Relaxed structures: GeTe2

Shear strain was applied to GeTe2 between [100] and [001]. The strain is the decrease of the right angle between them, in hundredths of a radian. Only the atoms relaxed in the strained cells.

GeTe2 (Pbcn), relaxed in r2SCAN (our DFT code):
{"group": "Pbcn", "cell": {"a": 6.076, "b": 7.728, "c": 7.947}, "sites": [["Ge", "4c", 0, 0.1148, 0.75], ["Te", "8d", 0.1741, 0.3841, 0.5303]]}

GeTe2 (Pbcn), relaxed in LDA (VASP):
{"group": "Pbcn", "cell": {"a": 5.921, "b": 7.433, "c": 7.69}, "sites": [["Ge", "4c", 0, 0.0837, 0.75], ["Te", "8d", 0.1745, 0.3709, 0.5278]]}

GeTe2 (Pbcn), relaxed in vdW-DF3-opt2 (Quantum ESPRESSO):
{"group": "Pbcn", "cell": {"a": 6.037, "b": 7.565, "c": 7.88}, "sites": [["Ge", "4c", 0, 0.0897, 0.75], ["Te", "8d", 0.1737, 0.3737, 0.5274]]}

GeTe2 (Pbcn), +2.25% shear strain between [100] and [001], relaxed in r2SCAN (our DFT code):
{"group": "P2/c", "cell": {"a": 6.082, "b": 7.723, "c": 7.946, "beta": 91.29}, "sites": [["Ge", "2e", 0, 0.1137, 0.25], ["Ge", "2f", 0.5, 0.3841, 0.75], ["Te", "4g", 0.1753, 0.3864, 0.4668], ["Te", "4g", 0.3273, 0.1181, 0.9726]]}

GeTe2 (Pbcn), +2.25% shear strain between [100] and [001], relaxed in PBEsol (our DFT code):
{"group": "P2/c", "cell": {"a": 5.954, "b": 7.472, "c": 7.741, "beta": 91.29}, "sites": [["Ge", "2e", 0, 0.0835, 0.25], ["Ge", "2f", 0.5, 0.4123, 0.75], ["Te", "4g", 0.1754, 0.3745, 0.4679], ["Te", "4g", 0.3271, 0.1302, 0.9765]]}

GeTe2 (Pbcn), +2.25% shear strain between [100] and [001], relaxed in LDA (VASP):
{"group": "P2/c", "cell": {"a": 5.921, "b": 7.434, "c": 7.691, "beta": 91.29}, "sites": [["Ge", "2e", 0, 0.0815, 0.25], ["Ge", "2f", 0.5, 0.4143, 0.75], ["Te", "4g", 0.1755, 0.3733, 0.4678], ["Te", "4g", 0.3268, 0.1312, 0.9765]]}

GeTe2 (Pbcn), +2.25% shear strain between [100] and [001], relaxed in vdW-DF3-opt2 (Quantum ESPRESSO):
{"group": "P2/c", "cell": {"a": 6.038, "b": 7.565, "c": 7.88, "beta": 91.29}, "sites": [["Ge", "2e", 0, 0.0908, 0.25], ["Ge", "2f", 0.5, 0.4089, 0.75], ["Te", "4g", 0.1754, 0.3764, 0.469], ["Te", "4g", 0.3277, 0.1283, 0.976]]}

GeTe2 (Pbcn), +2.25% shear strain between [100] and [001], relaxed in HSE06 (our DFT code):
{"group": "P2/c", "cell": {"a": 6.044, "b": 7.65, "c": 7.963, "beta": 91.29}, "sites": [["Ge", "2e", 0, 0.1115, 0.25], ["Ge", "2f", 0.5, 0.3861, 0.75], ["Te", "4g", 0.1748, 0.3865, 0.4669], ["Te", "4g", 0.3278, 0.1184, 0.9731]]}

GeTe2 (Pbcn), +4.5% shear strain between [100] and [001], relaxed in r2SCAN (our DFT code):
{"group": "P2/c", "cell": {"a": 6.083, "b": 7.723, "c": 7.947, "beta": 92.58}, "sites": [["Ge", "2e", 0, 0.1129, 0.25], ["Ge", "2f", 0.5, 0.3826, 0.75], ["Te", "4g", 0.1763, 0.3889, 0.4639], ["Te", "4g", 0.3286, 0.1201, 0.9752]]}

GeTe2 (Pbcn), +4.5% shear strain between [100] and [001], relaxed in PBEsol (our DFT code):
{"group": "P2/c", "cell": {"a": 5.955, "b": 7.472, "c": 7.742, "beta": 92.58}, "sites": [["Ge", "2e", 0, 0.0818, 0.25], ["Ge", "2f", 0.5, 0.4101, 0.75], ["Te", "4g", 0.1765, 0.3772, 0.4636], ["Te", "4g", 0.3285, 0.132, 0.9805]]}

GeTe2 (Pbcn), +4.5% shear strain between [100] and [001], relaxed in LDA (VASP):
{"group": "P2/c", "cell": {"a": 5.922, "b": 7.434, "c": 7.692, "beta": 92.58}, "sites": [["Ge", "2e", 0, 0.0794, 0.25], ["Ge", "2f", 0.5, 0.412, 0.75], ["Te", "4g", 0.1766, 0.3759, 0.4634], ["Te", "4g", 0.328, 0.1331, 0.9806]]}

GeTe2 (Pbcn), +4.5% shear strain between [100] and [001], relaxed in vdW-DF3-opt2 (Quantum ESPRESSO):
{"group": "P2/c", "cell": {"a": 6.04, "b": 7.565, "c": 7.882, "beta": 92.58}, "sites": [["Ge", "2e", 0, 0.0873, 0.25], ["Ge", "2f", 0.5, 0.4029, 0.75], ["Te", "4g", 0.1765, 0.3794, 0.4639], ["Te", "4g", 0.3292, 0.1301, 0.9807]]}

GeTe2 (Pbcn), +4.5% shear strain between [100] and [001], relaxed in HSE06 (our DFT code):
{"group": "P2/c", "cell": {"a": 6.045, "b": 7.65, "c": 7.964, "beta": 92.58}, "sites": [["Ge", "2e", 0, 0.1105, 0.25], ["Ge", "2f", 0.5, 0.3845, 0.75], ["Te", "4g", 0.1759, 0.3893, 0.4637], ["Te", "4g", 0.3292, 0.1206, 0.9761]]}

GeTe2 (Pbcn), +6.75% shear strain between [100] and [001], relaxed in r2SCAN (our DFT code):
{"group": "P2/c", "cell": {"a": 6.085, "b": 7.723, "c": 7.95, "beta": 93.87}, "sites": [["Ge", "2e", 0, 0.1124, 0.25], ["Ge", "2f", 0.5, 0.3806, 0.75], ["Te", "4g", 0.1772, 0.3916, 0.461], ["Te", "4g", 0.33, 0.1219, 0.9777]]}

GeTe2 (Pbcn), +6.75% shear strain between [100] and [001], relaxed in PBEsol (our DFT code):
{"group": "P2/c", "cell": {"a": 5.957, "b": 7.472, "c": 7.745, "beta": 93.87}, "sites": [["Ge", "2e", 0, 0.0798, 0.25], ["Ge", "2f", 0.5, 0.408, 0.75], ["Te", "4g", 0.1773, 0.3799, 0.4594], ["Te", "4g", 0.3297, 0.1338, 0.9842]]}

GeTe2 (Pbcn), +6.75% shear strain between [100] and [001], relaxed in LDA (VASP):
{"group": "P2/c", "cell": {"a": 5.924, "b": 7.434, "c": 7.694, "beta": 93.87}, "sites": [["Ge", "2e", 0, 0.0776, 0.25], ["Ge", "2f", 0.5, 0.4096, 0.75], ["Te", "4g", 0.1772, 0.3786, 0.4591], ["Te", "4g", 0.3293, 0.1348, 0.9846]]}

GeTe2 (Pbcn), +6.75% shear strain between [100] and [001], relaxed in vdW-DF3-opt2 (Quantum ESPRESSO):
{"group": "P2/c", "cell": {"a": 6.041, "b": 7.565, "c": 7.884, "beta": 93.87}, "sites": [["Ge", "2e", 0, 0.0844, 0.25], ["Ge", "2f", 0.5, 0.403, 0.75], ["Te", "4g", 0.1778, 0.3821, 0.4601], ["Te", "4g", 0.3307, 0.1323, 0.9842]]}

GeTe2 (Pbcn), +6.75% shear strain between [100] and [001], relaxed in HSE06 (our DFT code):
{"group": "P2/c", "cell": {"a": 6.047, "b": 7.65, "c": 7.967, "beta": 93.87}, "sites": [["Ge", "2e", 0, 0.11, 0.25], ["Ge", "2f", 0.5, 0.3823, 0.75], ["Te", "4g", 0.1767, 0.3923, 0.4606], ["Te", "4g", 0.3306, 0.1224, 0.9787]]}
